Relaxed structures: Bi2Sb2Se3STe2

Sheets with different numbers of (001) layers were taken from layered Bi2Sb2Se3STe2, stacked as in the bulk. Indices refer to the conventional cell of the ordered crystal (Pm). On the hexagonal axes of the simpler crystal in which S and Se aren't told apart, (001) is of the type {0001}. Each sheet stands free in vacuum, and its atoms and in-plane lattice relaxed.

A sheet of Bi2Sb2Se3STe2 (Pm), 1 layer, relaxed in PBE+D3(BJ) (GPAW):
10
Lattice="7.1235 0 0 0 4.1136 0 0 0 20.2399" pbc="T T F"
Se 5.925 2.057 6.466
S 2.386 0 6.665
Sb 4.708 0 7.926
Sb 1.214 2.057 7.989
Te 7.117 0 9.985
Te 3.57 2.057 10.008
Bi 2.371 0 12.144
Bi 5.947 2.057 12.19
Se 4.75 0 13.758
Se 1.192 2.057 13.758

A sheet of Bi2Sb2Se3STe2 (Pm), 2 layers, relaxed in PBE+D3(BJ) (GPAW):
20
Lattice="7.1431 0 0 0 4.1248 0 0 0 29.8195" pbc="T T F"
Se 5.941 2.062 6.458
S 2.4 0 6.651
Sb 4.728 0 7.916
Sb 1.225 2.062 7.958
Te 0.005 0 9.957
Te 3.574 2.062 9.99
Bi 2.379 0 12.129
Bi 5.969 2.062 12.136
Se 4.78 0 13.719
Se 1.184 2.062 13.73
Se 3.577 2.062 16.087
S 0.029 0 16.272
Sb 2.35 0 17.55
Sb 5.998 2.062 17.596
Te 4.775 0 19.58
Te 1.214 2.062 19.615
Bi 0.009 0 21.749
Bi 3.595 2.062 21.784
Se 2.4 0 23.348
Se 5.97 2.062 23.351
